Relaxed structures: InTe

A second layer was laid on a sheet of InTe, in different stackings. The atoms and the in-plane lattice relaxed, and the threefold axis kept the layers from sliding.

A sheet of InTe, two layers, parallel, Te over In, relaxed in PBE+D3(BJ) (GPAW):
8
Lattice="4.2986 0 0 -2.1493 3.7227 0 0 0 27.2" pbc="T T F"
Te 0 0 6.453
In 0 2.482 7.858
In 0 2.482 10.638
Te 0 0 12.043
Te 0 2.482 15.161
In 2.149 1.241 16.561
In 2.149 1.241 19.341
Te 0 2.482 20.745

A sheet of InTe, two layers, turned 180°, Te over a hollow, relaxed in PBE+D3(BJ) (GPAW):
8
Lattice="4.3061 0 0 -2.1531 3.7292 0 0 0 27.2" pbc="T T F"
Te 0 0 6.515
In 0 2.486 7.915
In 0 2.486 10.696
Te 0 0 12.092
Te 2.153 1.243 15.108
In 0 2.486 16.504
In 0 2.486 19.285
Te 2.153 1.243 20.685
